Relaxed structures: InAl3P4

In InAl3P4, every P atom was replaced by N or As. Each began in the structure of InAl3P4, and the atoms and the lattice relaxed within its symmetry.

InAl3P4 (Pm), relaxed in PBEsol (VASP):
{"group": "Pm", "cell": {"a": 6.455, "b": 3.93, "c": 6.804, "beta": 90.07}, "sites": [["Al", "1a", 0.4996, 0, 0.171], ["Al", "1b", 0.0002, 0.5, 0.3324], ["Al", "1b", 0.4989, 0.5, 0.6621], ["In", "1a", 0.0026, 0, 0.8352], ["P", "1a", 0.3951, 0, 0.8345], ["P", "1a", 0.8687, 0, 0.1829], ["P", "1b", 0.3704, 0.5, 0.3315], ["P", "1b", 0.8644, 0.5, 0.6504]]}

InAl3P4 (Pm), relaxed in LDA (GPAW):
{"group": "Pm", "cell": {"a": 6.412, "b": 3.902, "c": 6.753, "beta": 90.06}, "sites": [["Al", "1a", 0.4996, 0, 0.1708], ["Al", "1b", 0.0003, 0.5, 0.3324], ["Al", "1b", 0.499, 0.5, 0.6623], ["In", "1a", 0.0027, 0, 0.8351], ["P", "1a", 0.3943, 0, 0.8344], ["P", "1a", 0.8689, 0, 0.1824], ["P", "1b", 0.3705, 0.5, 0.3315], ["P", "1b", 0.8647, 0.5, 0.6511]]}

InAl3N4 (Pm), relaxed in PBEsol (VASP):
{"group": "Pm", "cell": {"a": 5.194, "b": 3.2, "c": 5.59, "beta": 90.33}, "sites": [["Al", "1a", 0.4976, 0, 0.1735], ["Al", "1b", 0.5006, 0.5, 0.6593], ["Al", "1b", 0.9957, 0.5, 0.3332], ["In", "1a", 0.9994, 0, 0.8368], ["N", "1a", 0.4142, 0, 0.8353], ["N", "1a", 0.8659, 0, 0.194], ["N", "1b", 0.3681, 0.5, 0.3316], ["N", "1b", 0.8585, 0.5, 0.6364]]}

InAl3N4 (Pm), relaxed in LDA (GPAW):
{"group": "Pm", "cell": {"a": 5.156, "b": 3.176, "c": 5.544, "beta": 90.31}, "sites": [["Al", "1a", 0.4976, 0, 0.1733], ["Al", "1b", 0.5005, 0.5, 0.6594], ["Al", "1b", 0.9957, 0.5, 0.3331], ["In", "1a", 0.9998, 0, 0.8368], ["N", "1a", 0.4128, 0, 0.8351], ["N", "1a", 0.8661, 0, 0.1929], ["N", "1b", 0.3683, 0.5, 0.3316], ["N", "1b", 0.8592, 0.5, 0.6377]]}

InAl3As4 (Pm), relaxed in PBEsol (VASP):
{"group": "Pm", "cell": {"a": 6.701, "b": 4.079, "c": 7.058, "beta": 90.05}, "sites": [["Al", "1a", 0.4997, 0, 0.1707], ["Al", "1b", 0.0006, 0.5, 0.3323], ["Al", "1b", 0.4989, 0.5, 0.6622], ["As", "1a", 0.3941, 0, 0.8343], ["As", "1a", 0.8689, 0, 0.1826], ["As", "1b", 0.3706, 0.5, 0.3314], ["As", "1b", 0.8648, 0.5, 0.6512], ["In", "1a", 0.0024, 0, 0.8353]]}

InAl3As4 (Pm), relaxed in LDA (GPAW):
{"group": "Pm", "cell": {"a": 6.644, "b": 4.043, "c": 6.993, "beta": 90.05}, "sites": [["Al", "1a", 0.4997, 0, 0.1705], ["Al", "1b", 0.0007, 0.5, 0.3323], ["Al", "1b", 0.4989, 0.5, 0.6624], ["As", "1a", 0.3933, 0, 0.8343], ["As", "1a", 0.8691, 0, 0.182], ["As", "1b", 0.3708, 0.5, 0.3314], ["As", "1b", 0.8651, 0.5, 0.6518], ["In", "1a", 0.0024, 0, 0.8353]]}

InAl3As4 (Pm), held on the lattice of InAl3P4, relaxed in PBEsol (VASP):
{"group": "Pm", "cell": {"a": 6.455, "b": 3.93, "c": 6.804, "beta": 90.07}, "sites": [["Al", "1a", 0.4993, 0, 0.1707], ["Al", "1b", 0.0017, 0.5, 0.3319], ["Al", "1b", 0.4969, 0.5, 0.6608], ["As", "1a", 0.3963, 0, 0.8343], ["As", "1a", 0.8678, 0, 0.1844], ["As", "1b", 0.3703, 0.5, 0.3299], ["As", "1b", 0.8637, 0.5, 0.6509], ["In", "1a", 0.004, 0, 0.8372]]}

InAl3As4 (Pm), held on the lattice of InAl3P4, relaxed in LDA (GPAW):
{"group": "Pm", "cell": {"a": 6.412, "b": 3.902, "c": 6.753, "beta": 90.06}, "sites": [["Al", "1a", 0.4994, 0, 0.1706], ["Al", "1b", 0.0017, 0.5, 0.3319], ["Al", "1b", 0.4971, 0.5, 0.6611], ["As", "1a", 0.3953, 0, 0.8342], ["As", "1a", 0.868, 0, 0.1838], ["As", "1b", 0.3705, 0.5, 0.33], ["As", "1b", 0.864, 0.5, 0.6514], ["In", "1a", 0.004, 0, 0.837]]}
